Relaxed structures: Sc2Zr3C4

Films of Sc2Zr3C4 were cut with (001) or (110) faces. Each has the bulk's composition, and bare surfaces. Indices refer to the conventional cell of the ordered crystal (C2/m). The in-plane lattice was held at the bulk's, and all atoms relaxed.

Sc2Zr3C4 (C2/m), relaxed in PBEsol:
{"group": "C2/m", "cell": {"a": 10.981, "b": 3.299, "c": 8.178, "beta": 120.55}, "sites": [["C", "4i", 0.101, 0.5, 0.9004], ["C", "4i", 0.2056, 0, 0.3012], ["Sc", "4i", 0.1111, 0.5, 0.3898], ["Zr", "2a", 0, 0, 0], ["Zr", "4i", 0.2034, 0, 0.8087]]}

The (001) surface of Sc2Zr3C4 (C2/m), 14.1 Å film, relaxed in r2SCAN:
18
Lattice="5.7904 0.0007 0 -0.9584 3.1901 0 0 0 25.5322" pbc="T T F"
Sc 1.58 0.475 6.578
C -0.149 1.694 7.098
Zr 3.734 2.861 7.89
C 2.743 0.824 8.468
Zr 0.794 1.977 9.262
C 4.624 3.128 9.917
Zr 3.655 1.098 10.594
C 1.759 2.268 11.345
Sc 0.885 0.266 11.998
Sc 2.504 2.491 13.534
C 1.63 0.49 14.187
Zr -0.266 1.659 14.938
C 3.598 2.82 15.615
Zr 2.595 0.78 16.271
C 0.646 1.933 17.064
Zr 4.487 3.087 17.642
C 3.538 1.063 18.435
Sc 1.809 2.283 18.954

The (001) surface of Sc2Zr3C4 (C2/m), 14.1 Å film, relaxed in PBEsol:
18
Lattice="5.733 0.0002 0 -0.9492 3.1593 0 0 0 25.5322" pbc="T T F"
Sc 1.586 0.477 6.622
C -0.146 1.678 7.135
Zr 3.699 2.834 7.925
C 2.717 0.816 8.508
Zr 0.789 1.959 9.284
C 4.583 3.099 9.944
Zr 3.623 1.089 10.607
C 1.744 2.246 11.362
Sc 0.875 0.263 12.002
Sc 2.48 2.467 13.53
C 1.611 0.484 14.17
Zr -0.268 1.642 14.925
C 3.556 2.791 15.588
Zr 2.566 0.771 16.248
C 0.638 1.914 17.025
Zr 4.44 3.056 17.607
C 3.501 1.052 18.397
Sc 1.769 2.254 18.91

The (110) surface of Sc2Zr3C4 (C2/m), 12.5 Å film, relaxed in r2SCAN:
36
Lattice="5.7904 -0.0011 0 -1.7703 7.2032 0 0 0 24.8306" pbc="T T F"
Sc 3.245 4.507 6.565
C 1.053 0.799 6.695
C 3.863 2.724 7.283
Zr 0.11 6.237 7.258
Zr 4.935 0.72 7.685
Zr 2.022 2.009 8.289
C 4.06 5.673 8.269
C 2.889 0.015 8.923
Sc 4.773 3.588 9.03
C 0.023 1.578 9.577
Sc 2.221 5.275 9.588
C 2.898 3.121 10.26
Zr -0.834 6.802 10.264
Zr 3.867 1.082 10.852
Zr 1.033 2.566 11.46
C 3.098 6.21 11.453
C 1.929 0.559 12.074
Sc 3.78 4.091 12.097
Sc 1.236 5.779 12.733
C 4.857 2.107 12.757
Zr 5.753 0.1 13.371
C 1.918 3.66 13.377
Zr 2.919 1.584 13.979
Zr 0.06 3.068 14.566
C 2.118 6.748 14.571
Sc 2.795 4.595 15.243
C 0.973 1.089 15.253
Sc 0.243 6.281 15.8
C 3.897 2.651 15.907
Zr 4.764 0.657 16.542
C 0.956 4.197 16.562
Zr 1.851 1.946 17.146
C 1.153 7.146 17.547
Zr -0.884 3.634 17.573
C -0.057 1.868 18.135
Sc 1.772 5.362 18.266

The (110) surface of Sc2Zr3C4 (C2/m), 12.5 Å film, relaxed in PBEsol:
36
Lattice="5.733 -0.0005 0 -1.7519 7.1436 0 0 0 24.8306" pbc="T T F"
Sc 3.199 4.498 6.62
C 1.043 0.793 6.736
C 3.826 2.718 7.325
Zr 0.115 6.176 7.299
Zr 4.872 0.705 7.738
Zr 1.995 2.006 8.338
C 4.013 5.643 8.313
C 2.864 0.019 8.953
Sc 4.736 3.569 9.065
C 0.024 1.572 9.597
Sc 2.191 5.23 9.622
C 2.868 3.1 10.267
Zr -0.823 6.747 10.279
Zr 3.829 1.073 10.868
Zr 1.016 2.542 11.475
C 3.067 6.154 11.466
C 1.912 0.552 12.085
Sc 3.75 4.058 12.101
C 4.807 2.093 12.746
Sc 1.218 5.73 12.73
Zr 5.703 0.103 13.356
C 1.9 3.634 13.364
Zr 2.89 1.572 13.962
Zr 0.058 3.042 14.552
C 2.1 6.689 14.563
C 0.963 1.073 15.234
Sc 2.776 4.558 15.209
Sc 0.231 6.22 15.766
C 3.856 2.626 15.878
Zr 4.724 0.639 16.492
C 0.955 4.145 16.518
Zr 1.848 1.939 17.092
Zr -0.881 3.613 17.531
C 1.141 7.071 17.506
C -0.056 1.853 18.095
Sc 1.769 5.29 18.211
